Relaxed structures: BaVSe3

Biaxial strain was applied to BaVSe3 in the (0001) plane. Positive strain is tensile. The atoms and the rest of the lattice relaxed, so that the only stress is the imposed one.

BaVSe3 (P63/mmc), spin-polarized, unstable to distortion according to a learned potential, relaxed in PBE (GPAW):
{"group": "P6_3/mmc", "cell": {"a": 7.016, "c": 6.003}, "sites": [["Ba", "2d", "1/3", "2/3", 0.75], ["Se", "6h", 0.1668, 0.3337, 0.25], ["V", "2a", 0, 0, 0]]}

BaVSe3 (P63/mmc), -3% biaxial strain in the (0001) plane, spin-polarized, relaxed in PBE (GPAW):
{"group": "P6_3/mmc", "cell": {"a": 6.805, "c": 6.124}, "sites": [["Ba", "2d", "1/3", "2/3", 0.75], ["Se", "6h", 0.1697, 0.3393, 0.25], ["V", "2a", 0, 0, 0]]}

BaVSe3 (P63/mmc), -1.5% biaxial strain in the (0001) plane, spin-polarized, relaxed in PBE (GPAW):
{"group": "P6_3/mmc", "cell": {"a": 6.911, "c": 6.064}, "sites": [["Ba", "2d", "1/3", "2/3", 0.75], ["Se", "6h", 0.1683, 0.3366, 0.25], ["V", "2a", 0, 0, 0]]}

BaVSe3 (P63/mmc), +1.5% biaxial strain in the (0001) plane, spin-polarized, relaxed in PBE (GPAW):
{"group": "P6_3/mmc", "cell": {"a": 7.121, "c": 5.953}, "sites": [["Ba", "2d", "1/3", "2/3", 0.75], ["Se", "6h", 0.1653, 0.3307, 0.25], ["V", "2a", 0, 0, 0]]}

BaVSe3 (P63/mmc), +3% biaxial strain in the (0001) plane, spin-polarized, relaxed in PBE (GPAW):
{"group": "P6_3/mmc", "cell": {"a": 7.226, "c": 5.913}, "sites": [["Ba", "2d", "1/3", "2/3", 0.75], ["Se", "6h", 0.1638, 0.3276, 0.25], ["V", "2a", 0, 0, 0]]}

BaVSe3 (P63/mmc), +3% biaxial strain in the (0001) plane, other dimensions held, spin-polarized, relaxed in PBE (GPAW):
{"group": "P6_3/mmc", "cell": {"a": 7.226, "c": 6.003}, "sites": [["Ba", "2d", "1/3", "2/3", 0.75], ["Se", "6h", 0.1631, 0.3262, 0.25], ["V", "2a", 0, 0, 0]]}
